Pb2FeN2 (I4/mmm)

This crystal was modelled from Pb2MnN2 (I4mm; itself made from Sr2NiN2 by substitution) by replacing Mn by Fe.

rev-vdW-DF2: plane-wave DFT (VASP), gave the structure
r2SCAN+rVV10: meta-GGA DFT (VASP), at the rev-vdW-DF2 geometry

Computing times, on virtual CPUs of a shared server
Method | k-points | One run
rev-vdW-DF2 (VASP) | 11×11×11 | 2.7 min on 6 CPUs
r2SCAN+rVV10 (VASP) | 11×11×11 | 16 min on 6 CPUs
One run is the wall time to compute the 5-atom cell from scratch, at fixed geometry with those k-points, plus any analysis of its bands, orbitals and charges, which differs between methods.

A machine-learned potential finds that this structure, once disturbed, distorts and gains at least 136 meV per atom. The density of states is a broadened average over interpolated bands, and can be 20% or more from the value at the Fermi level itself. The spins were started parallel, and another order may lie lower.

The crystal is tetragonal (I4/mmm). Its primitive cell in extended XYZ format, in Å:
5
Lattice="0 -3.3514 0 -3.3514 0 0 1.6757 -1.6757 -8.3897" pbc="T T T"
N 0 -3.351 -1.728
N -1.676 -1.676 -6.475
Fe -1.676 -1.676 -8.297
Pb -1.676 -1.676 -2.492
Pb 0 -3.351 -5.711

In rev-vdW-DF2 it is unstable against its elements.

Formation energy (eV/atom): rev-vdW-DF2 gives 0.598
Spin moment per atom (μB): rev-vdW-DF2 gives 0.67, r2SCAN+rVV10 gives 0.72
Volume per atom (Å³): rev-vdW-DF2 gives 18.85
Density of states at E_F (states/eV per atom): rev-vdW-DF2 gives 0.52, r2SCAN+rVV10 gives 0.34

It has no band gap in rev-vdW-DF2, and the states at the Fermi level are mainly Fe d and N p. Local-orbital LDA in the program CP2K has no result, as it didn't converge within the allowed steps.